Relaxed structures: CdZnSe2

One point defect at a time was put into CdZnSe2: Cd-on-Zn antisite; Zn-on-Cd antisite; Se interstitial. The perfect cell has 32 atoms. Its lattice was held, and the atoms relaxed.

CdZnSe2 (I-42d), relaxed in HSE06 (our DFT code):
{"group": "I-42d", "cell": {"a": 5.939, "c": 11.745}, "sites": [["Cd", "4a", 0, 0, 0], ["Se", "8d", 0.2242, 0.25, 0.625], ["Zn", "4b", 0, 0, 0.5]]}

CdZnSe2 (I-42d), relaxed in r2SCAN+D4 (our DFT code):
{"group": "I-42d", "cell": {"a": 5.901, "c": 11.62}, "sites": [["Cd", "4a", 0, 0, 0], ["Se", "8d", 0.222, 0.25, 0.625], ["Zn", "4b", 0, 0, 0.5]]}

CdZnSe2 (I-42d), relaxed in LDA (CP2K):
{"group": "I-42d", "cell": {"a": 5.832, "c": 11.515}, "sites": [["Cd", "4a", 0, 0, 0], ["Se", "8d", 0.2222, 0.25, 0.625], ["Zn", "4b", 0, 0, 0.5]]}

A neutral Cd-on-Zn antisite in CdZnSe2 (I-42d), 32-atom cell, relaxed in HSE06 (our DFT code):
{"group": "I-4", "cell": {"a": 8.399, "c": 23.489}, "sites": [["Cd", "2b", 0, 0, 0.5], ["Cd", "4e", 0, 0, 0.2531], ["Cd", "4f", 0, 0.5, 0.0004], ["Cd", "8g", 0.246, 0.2468, 0.1264], ["Se", "8g", 0.0128, 0.7505, 0.567], ["Se", "8g", 0.0128, 0.2595, 0.8103], ["Se", "8g", 0.013, 0.2655, 0.3132], ["Se", "8g", 0.0133, 0.7633, 0.0624], ["Zn", "2a", 0, 0, 0], ["Zn", "2c", 0, 0.5, 0.25], ["Zn", "2d", 0, 0.5, 0.75], ["Zn", "8g", 0.2464, 0.2465, 0.8735]]}

A neutral Cd-on-Zn antisite in CdZnSe2 (I-42d), 32-atom cell, relaxed in PBEsol (our DFT code):
{"group": "I-4", "cell": {"a": 8.31, "c": 23.209}, "sites": [["Cd", "2b", 0, 0, 0.5], ["Cd", "4e", 0, 0, 0.2536], ["Cd", "4f", 0, 0.5, 0.0005], ["Cd", "8g", 0.2456, 0.2466, 0.1265], ["Se", "8g", 0.0134, 0.7504, 0.5672], ["Se", "8g", 0.0134, 0.2597, 0.8101], ["Se", "8g", 0.0136, 0.2665, 0.3134], ["Se", "8g", 0.014, 0.764, 0.0624], ["Zn", "2a", 0, 0, 0], ["Zn", "2c", 0, 0.5, 0.25], ["Zn", "2d", 0, 0.5, 0.75], ["Zn", "8g", 0.2461, 0.2461, 0.8734]]}

A neutral Cd-on-Zn antisite in CdZnSe2 (I-42d), 32-atom cell, relaxed in r2SCAN (our DFT code):
{"group": "I-4", "cell": {"a": 8.376, "c": 23.339}, "sites": [["Cd", "2b", 0, 0, 0.5], ["Cd", "4e", 0, 0, 0.2537], ["Cd", "4f", 0, 0.5, 0.0006], ["Cd", "8g", 0.2455, 0.2464, 0.1266], ["Se", "8g", 0.0137, 0.7505, 0.5674], ["Se", "8g", 0.0139, 0.26, 0.81], ["Se", "8g", 0.0141, 0.2669, 0.3134], ["Se", "8g", 0.0144, 0.7645, 0.0624], ["Zn", "2a", 0, 0, 0], ["Zn", "2c", 0, 0.5, 0.25], ["Zn", "2d", 0, 0.5, 0.75], ["Zn", "8g", 0.2459, 0.2462, 0.8734]]}

A neutral Cd-on-Zn antisite in CdZnSe2 (I-42d), 32-atom cell, relaxed in r2SCAN+D4 (our DFT code):
{"group": "I-4", "cell": {"a": 8.346, "c": 23.24}, "sites": [["Cd", "2b", 0, 0, 0.5], ["Cd", "4e", 0, 0, 0.2539], ["Cd", "4f", 0, 0.5, 0.0006], ["Cd", "8g", 0.2453, 0.2463, 0.1266], ["Se", "8g", 0.0137, 0.7504, 0.5674], ["Se", "8g", 0.0139, 0.2599, 0.8099], ["Se", "8g", 0.0141, 0.2671, 0.3135], ["Se", "8g", 0.0146, 0.7646, 0.0624], ["Zn", "2a", 0, 0, 0], ["Zn", "2c", 0, 0.5, 0.25], ["Zn", "2d", 0, 0.5, 0.75], ["Zn", "8g", 0.2458, 0.2462, 0.8734]]}

A neutral Cd-on-Zn antisite in CdZnSe2 (I-42d), 32-atom cell, relaxed in LDA (CP2K):
{"group": "I-4", "cell": {"a": 8.248, "c": 23.031}, "sites": [["Cd", "2b", 0, 0, 0.5], ["Cd", "4e", 0, 0, 0.2536], ["Cd", "4f", 0, 0.5, 0.0007], ["Cd", "8g", 0.2457, 0.2469, 0.1264], ["Se", "8g", 0.0135, 0.26, 0.8101], ["Se", "8g", 0.014, 0.7503, 0.5673], ["Se", "8g", 0.0141, 0.2668, 0.3134], ["Se", "8g", 0.0142, 0.7645, 0.0624], ["Zn", "2a", 0, 0, 0], ["Zn", "2c", 0, 0.5, 0.25], ["Zn", "2d", 0, 0.5, 0.75], ["Zn", "8g", 0.2458, 0.7541, 0.1266]]}

A neutral Zn-on-Cd antisite in CdZnSe2 (I-42d), 32-atom cell, relaxed in HSE06 (our DFT code):
{"group": "I-4", "cell": {"a": 8.399, "c": 23.489}, "sites": [["Cd", "2a", 0, 0, 0], ["Cd", "2c", 0, 0.5, 0.25], ["Cd", "2d", 0, 0.5, 0.75], ["Cd", "8g", 0.2464, 0.7527, 0.6239], ["Se", "8g", 0.0127, 0.2629, 0.0627], ["Se", "8g", 0.0127, 0.2509, 0.5585], ["Se", "8g", 0.0129, 0.7602, 0.8144], ["Se", "8g", 0.013, 0.7646, 0.3118], ["Zn", "2b", 0, 0, 0.5], ["Zn", "4e", 0, 0, 0.2478], ["Zn", "4f", 0, 0.5, 0.0003], ["Zn", "8g", 0.2466, 0.247, 0.6237]]}

A neutral Zn-on-Cd antisite in CdZnSe2 (I-42d), 32-atom cell, relaxed in PBEsol (our DFT code):
{"group": "I-4", "cell": {"a": 8.31, "c": 23.209}, "sites": [["Cd", "2a", 0, 0, 0], ["Cd", "2c", 0, 0.5, 0.25], ["Cd", "2d", 0, 0.5, 0.75], ["Cd", "8g", 0.2462, 0.7529, 0.6238], ["Se", "8g", 0.0133, 0.2636, 0.0627], ["Se", "8g", 0.0133, 0.2509, 0.5582], ["Se", "8g", 0.0136, 0.7606, 0.8145], ["Se", "8g", 0.0136, 0.7655, 0.3117], ["Zn", "2b", 0, 0, 0.5], ["Zn", "4e", 0, 0, 0.2476], ["Zn", "4f", 0, 0.5, 0.0002], ["Zn", "8g", 0.2462, 0.2468, 0.6237]]}

A neutral Zn-on-Cd antisite in CdZnSe2 (I-42d), 32-atom cell, relaxed in r2SCAN (our DFT code):
{"group": "I-4", "cell": {"a": 8.376, "c": 23.339}, "sites": [["Cd", "2a", 0, 0, 0], ["Cd", "2c", 0, 0.5, 0.25], ["Cd", "2d", 0, 0.5, 0.75], ["Cd", "8g", 0.2461, 0.753, 0.6238], ["Se", "8g", 0.0136, 0.264, 0.0627], ["Se", "8g", 0.0138, 0.251, 0.5581], ["Se", "8g", 0.014, 0.761, 0.8146], ["Se", "8g", 0.014, 0.7659, 0.3117], ["Zn", "2b", 0, 0, 0.5], ["Zn", "4e", 0, 0, 0.2475], ["Zn", "4f", 0, 0.5, 0.0003], ["Zn", "8g", 0.2463, 0.2467, 0.6236]]}

A neutral Zn-on-Cd antisite in CdZnSe2 (I-42d), 32-atom cell, relaxed in r2SCAN+D4 (our DFT code):
{"group": "I-4", "cell": {"a": 8.346, "c": 23.24}, "sites": [["Cd", "2a", 0, 0, 0], ["Cd", "2c", 0, 0.5, 0.25], ["Cd", "2d", 0, 0.5, 0.75], ["Cd", "8g", 0.246, 0.7531, 0.6238], ["Se", "8g", 0.0136, 0.2641, 0.0627], ["Se", "8g", 0.0138, 0.2509, 0.5581], ["Se", "8g", 0.014, 0.7609, 0.8146], ["Se", "8g", 0.0141, 0.766, 0.3117], ["Zn", "2b", 0, 0, 0.5], ["Zn", "4e", 0, 0, 0.2474], ["Zn", "4f", 0, 0.5, 0.0002], ["Zn", "8g", 0.2462, 0.2467, 0.6236]]}

A neutral Zn-on-Cd antisite in CdZnSe2 (I-42d), 32-atom cell, relaxed in LDA (CP2K):
{"group": "I-4", "cell": {"a": 8.248, "c": 23.031}, "sites": [["Cd", "2a", 0, 0, 0], ["Cd", "2c", 0, 0.5, 0.25], ["Cd", "2d", 0, 0.5, 0.75], ["Cd", "8g", 0.2463, 0.7526, 0.6239], ["Se", "8g", 0.0134, 0.2508, 0.5581], ["Se", "8g", 0.0137, 0.2641, 0.0627], ["Se", "8g", 0.0139, 0.7659, 0.3117], ["Se", "8g", 0.0142, 0.7609, 0.8145], ["Zn", "2b", 0, 0, 0.5], ["Zn", "4e", 0, 0, 0.2475], ["Zn", "4f", 0, 0.5, 0], ["Zn", "8g", 0.2459, 0.2466, 0.6236]]}

A neutral Se interstitial in CdZnSe2 (I-42d), 32-atom cell, relaxed in HSE06 (our DFT code):
33
Lattice="5.9392 -5.9392 0 5.9392 5.9392 0 0 5.9392 11.7447" pbc="T T T"
Cd 5.994 -5.772 0.137
Zn 3.131 -2.95 0.238
Se 4.308 1.476 1.326
Se 7.604 -1.451 1.49
Se 7.641 4.539 1.513
Se 10.33 1.526 1.701
Cd 5.991 2.878 2.731
Zn 3.047 0.111 2.924
Zn 8.939 -0.039 2.985
Cd 6.037 -2.881 3.058
Se 4.48 4.395 4.242
Se 7.416 1.361 4.335
Se 4.539 -1.179 4.403
Se 1.581 1.376 4.434
Zn 5.976 5.807 5.573
Cd 8.79 3.242 5.685
Zn 5.996 0.119 5.921
Cd 2.993 3.037 5.959
Se 4.052 7.005 6.506
Se 7.262 4.56 7.322
Se 4.632 1.548 7.38
Se 1.366 4.552 7.411
Se 5.246 7.147 8.524
Zn 5.963 3.035 8.799
Cd 8.838 6.111 8.834
Cd 2.916 5.89 9.119
Zn 6.064 9.293 9.11
Se 7.422 1.758 10.326
Se 4.519 4.219 10.402
Se 10.371 4.581 10.403
Se 7.567 7.737 10.493
Zn 8.954 3.075 11.737
Cd 6.028 5.952 11.701

A neutral Se interstitial in CdZnSe2 (I-42d), 32-atom cell, relaxed in PBEsol (our DFT code):
33
Lattice="5.8759 -5.8759 0 5.8759 5.8759 0 0 5.8759 11.6046" pbc="T T T"
Cd 5.941 -5.703 0.128
Zn 3.114 -2.916 0.257
Se 4.247 1.448 1.299
Se 7.525 -1.426 1.465
Se 7.567 4.494 1.497
Se 10.221 1.5 1.694
Cd 5.941 2.822 2.679
Zn 3.008 0.114 2.899
Cd 5.984 -2.849 3.022
Zn 8.849 -0.054 2.959
Se 4.435 4.322 4.183
Se 4.503 -1.152 4.345
Se 7.359 1.343 4.292
Se 1.556 1.352 4.396
Zn 5.889 5.737 5.504
Cd 8.722 3.22 5.634
Zn 5.938 0.126 5.847
Cd 2.95 3.007 5.9
Se 3.967 6.895 6.436
Se 7.173 4.519 7.233
Se 4.588 1.53 7.291
Se 1.332 4.507 7.321
Se 5.244 7.043 8.442
Zn 5.902 3.004 8.685
Cd 8.727 6.062 8.726
Cd 2.887 5.835 8.999
Zn 5.969 9.205 8.995
Se 7.348 1.757 10.196
Se 4.465 4.16 10.27
Se 10.245 4.545 10.281
Se 7.485 7.688 10.37
Cd 5.963 5.892 11.535
Zn 8.861 3.048 11.6

A neutral Se interstitial in CdZnSe2 (I-42d), 32-atom cell, relaxed in r2SCAN (our DFT code):
33
Lattice="5.9227 -5.9227 0 5.9227 5.9227 0 0 5.9227 11.6695" pbc="T T T"
Cd 5.989 -5.736 0.137
Zn 3.144 -2.929 0.259
Se 4.275 1.465 1.306
Se 7.59 -1.446 1.472
Se 7.635 4.535 1.507
Se 10.298 1.524 1.707
Cd 5.982 2.858 2.685
Zn 3.035 0.118 2.914
Zn 8.915 -0.049 2.965
Cd 6.034 -2.87 3.05
Se 4.466 4.371 4.201
Se 7.391 1.338 4.3
Se 4.526 -1.165 4.373
Se 1.567 1.35 4.421
Zn 5.94 5.77 5.539
Cd 8.763 3.226 5.636
Zn 5.972 0.122 5.881
Cd 2.975 3.028 5.925
Se 4.04 6.979 6.48
Se 4.622 1.539 7.334
Se 7.228 4.533 7.271
Se 1.333 4.534 7.357
Se 5.265 7.143 8.492
Zn 5.949 3.014 8.739
Cd 8.788 6.103 8.776
Cd 2.916 5.862 9.039
Zn 6.041 9.285 9.071
Se 7.418 1.762 10.243
Se 4.513 4.191 10.33
Se 10.336 4.582 10.344
Se 7.56 7.75 10.448
Cd 6.013 5.942 11.608
Zn 8.932 3.072 11.655

A neutral Se interstitial in CdZnSe2 (I-42d), 32-atom cell, relaxed in r2SCAN+D4 (our DFT code):
33
Lattice="5.9013 -5.9013 0 5.9013 5.9013 0 0 5.9013 11.6202" pbc="T T T"
Cd 5.972 -5.71 0.133
Zn 3.14 -2.917 0.269
Se 4.256 1.457 1.294
Se 7.559 -1.44 1.464
Se 7.608 4.522 1.5
Se 10.265 1.514 1.708
Cd 5.965 2.841 2.663
Zn 3.022 0.122 2.903
Cd 6.017 -2.859 3.044
Zn 8.883 -0.055 2.954
Se 4.451 4.344 4.18
Se 7.368 1.334 4.281
Se 4.512 -1.156 4.352
Se 1.561 1.343 4.411
Zn 5.913 5.744 5.515
Cd 8.736 3.218 5.611
Zn 5.951 0.125 5.855
Cd 2.964 3.02 5.906
Se 4.016 6.949 6.456
Se 7.2 4.514 7.24
Se 4.605 1.532 7.305
Se 1.319 4.515 7.322
Se 5.256 7.114 8.457
Zn 5.929 3 8.701
Cd 8.743 6.087 8.736
Cd 2.905 5.833 8.996
Zn 6.012 9.257 9.038
Se 7.398 1.757 10.194
Se 4.497 4.17 10.286
Se 10.292 4.576 10.3
Se 7.533 7.733 10.409
Zn 8.9 3.065 11.604
Cd 5.992 5.921 11.551

A neutral Se interstitial in CdZnSe2 (I-42d), 32-atom cell, relaxed in LDA (CP2K):
33
Lattice="5.8323 -5.8323 0 5.8323 5.8323 0 0 5.8323 11.5155" pbc="T T T"
Cd 5.892 -5.661 0.13
Zn 3.087 -2.899 0.261
Se 4.214 1.432 1.277
Se 7.479 -1.419 1.457
Se 7.515 4.463 1.486
Se 10.139 1.486 1.688
Cd 5.892 2.802 2.649
Zn 8.783 -0.054 2.946
Zn 2.992 0.116 2.872
Cd 5.937 -2.826 2.999
Se 4.408 4.292 4.152
Se 4.471 -1.135 4.31
Se 7.3 1.337 4.256
Se 1.552 1.344 4.356
Zn 5.854 5.701 5.455
Cd 8.657 3.206 5.598
Zn 5.897 0.126 5.8
Cd 2.931 2.983 5.856
Se 3.937 6.844 6.363
Se 4.564 1.519 7.235
Se 7.114 4.499 7.183
Se 1.319 4.473 7.263
Se 5.182 6.983 8.377
Zn 5.857 2.988 8.616
Cd 8.676 6.015 8.664
Cd 2.852 5.785 8.947
Zn 5.925 9.126 8.921
Se 7.284 1.752 10.121
Se 4.43 4.119 10.198
Se 10.172 4.503 10.203
Se 7.43 7.636 10.286
Cd 5.929 5.84 11.448
Zn 8.794 3.023 11.508
